Cd5HgS2Se4 (P1)

This crystal was derived from Cd3SSe2 (Cc) by replacing 16.7% of the Cd by Hg in an ordered pattern.

Structure relaxed by r2SCAN in the program VASP. Also run on that structure: the hybrid HSE06 (VASP). Relaxed separately: PBEsol (VASP).

Computing times, on virtual CPUs of a shared Intel Xeon server
Method | k-points | One run
r2SCAN (VASP) | 4×4×4 | not given
r2SCAN (GPAW) | 4×4×4 | 19 min on 8 CPUs
PBEsol (VASP) | 4×4×4 | not given
B3PW91 (VASP) | 2×2×2 | not given
HSE06 (VASP) | 2×2×2 | not given
One run is the wall time to compute the 12-atom cell from scratch, at fixed geometry with those k-points, plus any analysis of its bands, orbitals and charges, which differs between methods.

Spin-orbit coupling is left out of the properties listed below, though the crystal holds Hg. The formation energy's elemental references include the S8 molecule.

The crystal is triclinic (P1). Its primitive cell in POSCAR format:
Cd5HgS2Se4
1.0
3.7114 -6.4301 -0.0002
3.7114 6.4301 -0.0015
-2.4698 -0.0007 6.9975
S Se Hg Cd
2 4 1 5
Direct
0.9629 0.7976 0.1342
0.7988 0.9616 0.6306
0.2993 0.4675 0.1336
0.4642 0.296 0.6324
0.1294 0.6334 0.6323
0.6317 0.13 0.1333
0.9226 0.0792 0.0002
0.0785 0.9218 0.5001
0.7591 0.2471 0.5123
0.2462 0.7587 0.0107
0.5991 0.432 0.0112
0.4318 0.5988 0.5132

At 0 K, the machine-learned potential PET-OMAD-S finds no imaginary vibration at the zone centre. Its r2SCAN energy of mixing from Cd3SSe2 and Hg3SSe2 in the Cc structure is +4 meV/atom.

Property | Method and value
Band gap (eV) | r2SCAN gives 0.84, HSE06 gives 1.38, PBEsol gives 0.35
Formation energy (eV/atom) | r2SCAN gives −0.670, PBEsol gives −0.508
Volume per atom (Å³) | r2SCAN gives 27.83, PBEsol gives 27.17
Harmonic-mean electron mass (m_e) | r2SCAN gives 0.086, PBEsol gives 0.040

In r2SCAN the gap is direct; the valence edge is mainly Se p and S p; the conduction edge is mainly Cd s and Se s.